Relaxed structures: Mo3B2

Films of Mo3B2 with (100) faces were cut to different thicknesses. Each has the bulk's composition, and bare surfaces. The in-plane lattice was held at the bulk's, and all atoms relaxed.

The (100) surface of Mo3B2 (P4/mbm), 12.0 Å film, relaxed in PBE (Quantum ESPRESSO):
20
Lattice="6.0237 0 0 0 3.1608 0 0 0 24.1108" pbc="T T F"
Mo 2.047 1.58 6.713
B 3.624 0 7.046
Mo 5.983 0 7.398
B 2.323 0 8.283
Mo 4.132 1.58 8.654
Mo 1.002 1.58 9.442
B 5.356 0 9.888
Mo 3.008 0 10.549
B 0.675 0 11.202
Mo 4.98 1.58 11.631
Mo 1.969 1.58 12.479
B 3.687 0 12.909
Mo 6.02 0 13.562
B 2.344 0 14.223
Mo 4.014 1.58 14.668
Mo 1.12 1.58 15.457
B 5.335 0 15.828
Mo 2.971 0 16.712
B 0.612 0 17.065
Mo 5.059 1.58 17.397
